Computed properties of Mg3In2Pb3 (Immm)

This crystal was derived from Mg3In2Sn3 (Immm) by replacing Sn by Pb.

How was it computed?
The geometry is from r2SCAN (VASP, 500 eV cutoff) under symmetry constraints. Values from the machine-learned potential PET-OMAD-S follow a separate relaxation.

Computing times, on virtual CPUs of a shared AMD EPYC server
Method | k-points | One run
r2SCAN (VASP) | 8×8×8 | 3.5 min on 4 CPUs
rSCAN (VASP) | 8×8×8 | 11 min on 1 CPU
PET-OMAD-S | n/a | under 1 s on 1 CPU
One run is the wall time to compute the 8-atom cell from scratch, at fixed geometry with those k-points, plus any analysis of its bands, orbitals and charges, which differs between methods.

The density of states is a broadened average over interpolated bands, and can be 20% or more from the value at the Fermi level itself.

What does the calculation predict?
Formation energy (eV/atom): r2SCAN gives −0.048, PET-OMAD-S gives −0.048
Volume per atom (Å³): r2SCAN gives 25.74, PET-OMAD-S gives 25.32
Bulk modulus (GPa): PET-OMAD-S gives 41
Density of states at E_F (states/eV per atom): r2SCAN gives 0.41

It has no band gap in r2SCAN.

What is known of its stability?
At 0 K, PET-OMAD-S finds a vibration that is very soft or unstable.

Where are the atoms?
The crystal is orthorhombic, Immm (No. 71), with a = 4.409 Å, b = 4.594 Å, c = 20.339 Å. Its sites are Mg 2a (0, 0, 0), 4j (0, 1/2, 0.1284); In 4i (0, 0, 0.2515); Pb 2c (0, 0, 1/2), 4j (1/2, 0, 0.1226).